Crystal record: Nb3WO8 (C2/m)

The starting structure is that of NbO2 (P4_2/mnm), with 1/4 of the Nb replaced by W in one ordered arrangement.

VASP relaxed the cell in PBEsol, with PBE PAW potentials (O, Nb_sv, W_sv), a 520 eV cutoff, Gaussian smearing of 0.1 eV. A copy was also relaxed with the machine-learned potential SevenNet-0.

Computing times, on virtual CPUs of a shared server
Method | k-points | One run
PBEsol (VASP) | 6×6×6 | 3.2 min on 2 CPUs
TPSS (VASP) | 6×6×6 | 3.1 min on 6 CPUs
SevenNet-0 | n/a | under 1 s on 1 CPU
One run is the wall time to compute the 12-atom cell from scratch, at fixed geometry with those k-points, plus any analysis of its bands, orbitals and charges, which differs between methods.

A machine-learned potential finds that this structure, once disturbed, distorts and gains at least 9 meV per atom. The density of states is a broadened average over interpolated bands, and can be 20% or more from the value at the Fermi level itself. A review of the runs doubts the density of states, as the average over energy may be far from the value at the Fermi level itself, and can even change the other way.

data_Nb3WO8
_symmetry_space_group_name_H-M 'C2/m'
_symmetry_Int_Tables_number 12
_cell_length_a 9.891
_cell_length_b 5.64
_cell_length_c 4.939
_cell_angle_alpha 90
_cell_angle_beta 90.21
_cell_angle_gamma 90
loop_
_atom_site_label
_atom_site_fract_x
_atom_site_fract_y
_atom_site_fract_z
O1 0.6424 0 0.287
O2 0.3943 0.2559 0.2124
O3 0.1418 0 0.2796
Nb1 0.25 0.25 0.5
Nb2 0 0.5 0
W1 0 0 0

At 0 K, SevenNet-0 finds it unstable, with imaginary vibration at the zone centre (down to 125i cm⁻¹).

Property | PBEsol | SevenNet-0
Formation energy (eV/atom) | −2.470 | n/a
Volume per atom (Å³) | 11.48 | 12.44
Bulk modulus (GPa) | n/a | 188
Density of states within 0.4 eV of E_F (states/eV per atom) | 0.45 | n/a

It has no band gap in PBEsol, and the states at the Fermi level are mainly Nb d and W d.